Relaxed structures: TaC

In TaC, one C atom in 16 was replaced by B or N. All runs used one cell of 32 atoms, in which the atoms and the lattice relaxed.

B substituting for C in TaC (F-43m), 1 in 16, relaxed in PBE (Quantum ESPRESSO):
{"group": "I-43m", "cell": {"a": 9.679}, "sites": [["B", "2a", 0, 0, 0], ["C", "6b", 0, 0, 0.5], ["C", "24g", 0.0003, 0.252, 0.252], ["Ta", "8c", 0.1285, 0.1285, 0.1285], ["Ta", "24g", 0.1243, 0.1243, 0.6264]]}

N substituting for C in TaC (F-43m), 1 in 16, relaxed in PBE (Quantum ESPRESSO):
{"group": "I-43m", "cell": {"a": 9.646}, "sites": [["C", "6b", 0, 0, 0.5], ["C", "24g", 0.0006, 0.2492, 0.2492], ["N", "2a", 0, 0, 0], ["Ta", "8c", 0.1245, 0.1245, 0.1245], ["Ta", "24g", 0.1249, 0.1249, 0.625]]}
